Relaxed structures: Ni3Fe

In Ni3Fe, one Ni atom in 24 was replaced by Si, Ga or Ge. All runs used one cell of 32 atoms, in which the atoms and the lattice relaxed.

Si substituting for Ni in Ni3Fe (Pm-3m), 1 in 24, spin-polarized, relaxed in r2SCAN:
{"group": "P4/mmm", "cell": {"a": 7.067, "c": 6.968}, "sites": [["Fe", "4j", 0.2557, 0.2557, 0], ["Fe", "4k", 0.2492, 0.2492, 0.5], ["Ni", "1b", 0, 0, 0.5], ["Ni", "1c", 0.5, 0.5, 0], ["Ni", "1d", 0.5, 0.5, 0.5], ["Ni", "2e", 0, 0.5, 0.5], ["Ni", "2f", 0, 0.5, 0], ["Ni", "8s", 0, 0.2495, 0.2455], ["Ni", "8t", 0.2496, 0.5, 0.2515], ["Si", "1a", 0, 0, 0]]}

Si substituting for Ni in Ni3Fe (Pm-3m), 1 in 24, spin-polarized, relaxed in PBEsol:
{"group": "P4/mmm", "cell": {"a": 7.002, "c": 6.945}, "sites": [["Fe", "4j", 0.2548, 0.2548, 0], ["Fe", "4k", 0.2494, 0.2494, 0.5], ["Ni", "1b", 0, 0, 0.5], ["Ni", "1c", 0.5, 0.5, 0], ["Ni", "1d", 0.5, 0.5, 0.5], ["Ni", "2e", 0, 0.5, 0.5], ["Ni", "2f", 0, 0.5, 0], ["Ni", "8s", 0, 0.2497, 0.2461], ["Ni", "8t", 0.2496, 0.5, 0.2515], ["Si", "1a", 0, 0, 0]]}

Ga substituting for Ni in Ni3Fe (Pm-3m), 1 in 24, spin-polarized, relaxed in r2SCAN:
{"group": "P4/mmm", "cell": {"a": 7.074, "c": 6.996}, "sites": [["Fe", "4j", 0.2564, 0.2564, 0], ["Fe", "4k", 0.2498, 0.2498, 0.5], ["Ga", "1a", 0, 0, 0], ["Ni", "1b", 0, 0, 0.5], ["Ni", "1c", 0.5, 0.5, 0], ["Ni", "1d", 0.5, 0.5, 0.5], ["Ni", "2e", 0, 0.5, 0.5], ["Ni", "2f", 0, 0.5, 0], ["Ni", "8s", 0, 0.2525, 0.25], ["Ni", "8t", 0.25, 0.5, 0.2514]]}

Ga substituting for Ni in Ni3Fe (Pm-3m), 1 in 24, spin-polarized, relaxed in PBEsol:
{"group": "P4/mmm", "cell": {"a": 7.017, "c": 6.958}, "sites": [["Fe", "4j", 0.256, 0.256, 0], ["Fe", "4k", 0.2497, 0.2497, 0.5], ["Ga", "1a", 0, 0, 0], ["Ni", "1b", 0, 0, 0.5], ["Ni", "1c", 0.5, 0.5, 0], ["Ni", "1d", 0.5, 0.5, 0.5], ["Ni", "2e", 0, 0.5, 0.5], ["Ni", "2f", 0, 0.5, 0], ["Ni", "8s", 0, 0.2525, 0.25], ["Ni", "8t", 0.25, 0.5, 0.2513]]}

Ge substituting for Ni in Ni3Fe (Pm-3m), 1 in 24, spin-polarized, relaxed in r2SCAN:
{"group": "P4/mmm", "cell": {"a": 7.082, "c": 6.989}, "sites": [["Fe", "4j", 0.2573, 0.2573, 0], ["Fe", "4k", 0.2496, 0.2496, 0.5], ["Ge", "1a", 0, 0, 0], ["Ni", "1b", 0, 0, 0.5], ["Ni", "1c", 0.5, 0.5, 0], ["Ni", "1d", 0.5, 0.5, 0.5], ["Ni", "2e", 0, 0.5, 0.5], ["Ni", "2f", 0, 0.5, 0], ["Ni", "8s", 0, 0.2522, 0.2492], ["Ni", "8t", 0.2499, 0.5, 0.2516]]}

Ge substituting for Ni in Ni3Fe (Pm-3m), 1 in 24, spin-polarized, relaxed in PBEsol:
{"group": "P4/mmm", "cell": {"a": 7.018, "c": 6.963}, "sites": [["Fe", "4j", 0.2566, 0.2566, 0], ["Fe", "4k", 0.2497, 0.2497, 0.5], ["Ge", "1a", 0, 0, 0], ["Ni", "1b", 0, 0, 0.5], ["Ni", "1c", 0.5, 0.5, 0], ["Ni", "1d", 0.5, 0.5, 0.5], ["Ni", "2e", 0, 0.5, 0.5], ["Ni", "2f", 0, 0.5, 0], ["Ni", "8s", 0, 0.2522, 0.2494], ["Ni", "8t", 0.25, 0.5, 0.2516]]}
